Trigonal CePbAl2O6 from first principles

The starting structure is that of PrAlO3 (R-3c), with Pr replaced by equal parts of Pb and Ce in one ordered arrangement.

Structure relaxed by PBE in the program VASP. Also run on that structure: the hybrid HSE06 (VASP) and SCAN (VASP). Relaxed separately: the machine-learned potential SevenNet-l3i5.

Computing times, on virtual CPUs of a shared server
Method | k-points | One run
PBE (VASP) | 6×6×6 | 6 min on 1 CPU
SCAN (VASP) | 6×6×6 | 6.8 min on 1 CPU
HSE06 (VASP) | 3×3×3 | 13 min on 2 CPUs
SevenNet-l3i5 | n/a | 1.2 s on 1 CPU
One run is the wall time to compute the 10-atom cell from scratch, at fixed geometry with those k-points, plus any analysis of its bands, orbitals and charges, which differs between methods.

Spin-orbit coupling is left out of the properties listed below, though the crystal holds Pb. In PBE, the valence edge lies off the points of symmetry and was only roughly located, which at times puts the hole mass 10% or more off.

The crystal is trigonal (R32). Its primitive cell in fractional coordinates:
a, b, c = 5.382, 5.382, 5.382 Å; α, β, γ = 60.26°, 60.26°, 60.26°
O 0.0428 0.5 0.9572
O 0.5 0.9572 0.0428
O 0.9572 0.0428 0.5
O 0.4235 0 0.5765
O 0.5765 0.4235 0
O 0 0.5765 0.4235
Al 0.2479 0.2479 0.2479
Al 0.7521 0.7521 0.7521
Ce 0 0 0
Pb 0.5 0.5 0.5

Ce has 3 O at 2.29 Å.

At 0 K, SevenNet-l3i5 finds it unstable, with imaginary vibration at the zone centre (down to 104i cm⁻¹).

Property | Method and value
Band gap (eV) | PBE gives 0.39, HSE06 gives 1.25, SCAN gives 0.50
Formation energy (eV/atom) | PBE gives −2.639, SevenNet-l3i5 gives −2.638
Volume per atom (Å³) | PBE gives 11.09, SevenNet-l3i5 gives 11.08
Harmonic-mean hole mass (m_e) | PBE gives 1.69

In PBE the gap is nearly direct; the valence edge is mainly O p, Ce f and Pb s; the conduction edge is mainly Ce f.